Crystal record: Mn3PtS8 (R-3m)

The starting structure is a calculated one from the Alexandria database (agm006022290).

We optimised the atoms and lattice with plane-wave r2SCAN+rVV10 in our DFT code, keeping the symmetry. We then ran the hybrid HISS (our DFT code) on the result. For comparison we relaxed it with rVV10 (our DFT code).

Computing times, on virtual CPUs of a shared AMD EPYC server
Method | k-points | One run
r2SCAN+rVV10 (our DFT code) | 5×5×5 | 88 s on 2 CPUs
r2SCAN+rVV10 (VASP) | 5×5×5 | not given
rVV10 (our DFT code) | 5×5×5 | 65 s on 1 CPU
r2SCAN (our DFT code) | 5×5×5 | 59 s on 1 CPU
HISS (our DFT code) | 3×3×3 | 62 s on 2 CPUs
HSE06 (VASP) | 3×3×3 | not given
PBEsol+DMFT (w2dynamics) | 6×6×6 | not given
One run is the wall time to compute the 12-atom cell from scratch, at fixed geometry with those k-points, plus any analysis of its bands, orbitals and charges, which differs between methods. Semilocal runs correct the energies, forces and stresses of HISS (our DFT code) for a coarse k-mesh, and a single run's time leaves them out. DMFT's k-points and times are for primitive cells, which can have fewer atoms, and one run covers its bands and all the iterations of its loop.

Spin-orbit coupling is left out of the properties listed below, though the crystal holds Pt. The formation energy's elemental references include antiferromagnetic fcc Mn and the S8 molecule. HISS is a doubly range-separated hybrid on PBE, with exact exchange only at middle range. Bulk Mn3PtS8 was computed with parallel spins. At its relaxed geometry under rVV10, the lower of two antiparallel starts ends within 15 meV per magnetic atom, so the true order is left open.

data_Mn3PtS8
_symmetry_space_group_name_H-M 'R-3m'
_symmetry_Int_Tables_number 166
_cell_length_a 6.781
_cell_length_b 6.781
_cell_length_c 17.163
_cell_angle_alpha 90
_cell_angle_beta 90
_cell_angle_gamma 120
loop_
_atom_site_label
_atom_site_fract_x
_atom_site_fract_y
_atom_site_fract_z
S1 0 0 0.2423
S2 0.1642 0.3284 0.0903
Mn1 0 0.5 0.5
Pt1 0 0 0.5

Property | Method and value
Band gap (eV) | r2SCAN+rVV10 gives 0.34, rVV10 gives 0.03, HISS gives 0.35
Formation energy (eV/atom) | r2SCAN+rVV10 gives −0.777, rVV10 gives −0.614
Spin moment per atom (μB) | r2SCAN+rVV10 gives 0.75, rVV10 gives 0.75, HISS gives 0.75
Volume per atom (Å³) | r2SCAN+rVV10 gives 18.99, rVV10 gives 19.24
Bulk modulus (GPa) | rVV10 gives 40

In r2SCAN+rVV10 the valence edge is mainly S p; the conduction edge is mainly S p and Mn d. Dynamical mean-field theory (PBEsol+DMFT in w2dynamics; U = 6 eV and J = 0.76 eV on Mn d; a static U of 3 eV on S p) describes the paramagnet at 600 K. Such results depend on U and J, and a gap is typically 0.6 eV off. The paramagnet is an insulator, whose states are 15% Mn d just below the gap and 52% just above. It has a gap of about 0.8 eV and unscreened d moments of up to 3.2 μB.

At 0 K, rVV10 finds no imaginary vibration at the zone centre.